Ru2Ni (Fm-3m)

This crystal was modelled from Fe2Ni (Fm-3m; itself made from CoSi2 by substitution) by replacing Fe by Ru.

The geometry is from PBEsol (VASP, 450 eV cutoff) under symmetry constraints. Values from the machine-learned potential MACE-MPA-0 follow a separate relaxation.

Computing times, on virtual CPUs of a shared server
Method | k-points | One run
PBEsol (VASP) | 11×11×11 | not given
r2SCAN (GPAW) | 11×11×11 | 98 s on 4 CPUs
MACE-MPA-0 | n/a | under 1 s on 1 CPU
One run is the wall time to compute the 3-atom cell from scratch, at fixed geometry with those k-points, plus any analysis of its bands, orbitals and charges, which differs between methods.

A machine-learned potential finds that this structure, once disturbed, distorts and gains at least 429 meV per atom. PBEsol: This metal's shear constants change too much with the k-mesh or smearing to give. The properties listed below are for a state with no moment on Ni. The plasma energy is the unscreened one, from the bands' slopes on the Fermi surface, which was sampled on a fine grid of its own, and not on the k-mesh. It is not the plasmon's energy, which is shifted by transitions between bands. Among metals that have been measured, Drude fits to optical data mostly come within 10% of such values for simple and noble metals. They are up to about 40% lower for transition metals and their compounds, and lower still for strongly correlated ones. The product ρλ of resistivity and mean free path follows from the Fermi surface alone, which was sampled on a fine grid of its own, and not on the k-mesh. It assumes one mean free path λ for all electrons, and gives neither ρ nor λ by itself. The smaller it is, the less resistivity a thin film's or wire's surfaces add. As a guide to real films it is rough: among metals that have been measured, fits to resistivity against thickness match it for some, and are larger for most, at times tenfold.

The crystal is cubic (Fm-3m). Its primitive cell in POSCAR format:
Ru2Ni
1.0
0 2.7642 2.7642
2.7642 0 2.7642
2.7642 2.7642 0
Ru Ni
2 1
Direct
0.75 0.75 0.75
0.25 0.25 0.25
0 0 0

Property | Method and value
Formation energy (eV/atom) | PBEsol gives 0.830, MACE-MPA-0 gives 0.721
Volume per atom (Å³) | PBEsol gives 14.08, MACE-MPA-0 gives 14.76
Drude plasma energy (mean over directions), in eV | PBEsol gives 7.16
Resistivity times mean free path, ρλ (mean over directions), in 10⁻¹⁶ Ω m² | PBEsol gives 4.33

It has no band gap in PBEsol, and the states at the Fermi level are mainly Ru d and Ni d.

At 0 K, PBEsol finds it unstable against strain. In PBEsol it is unstable against its elements.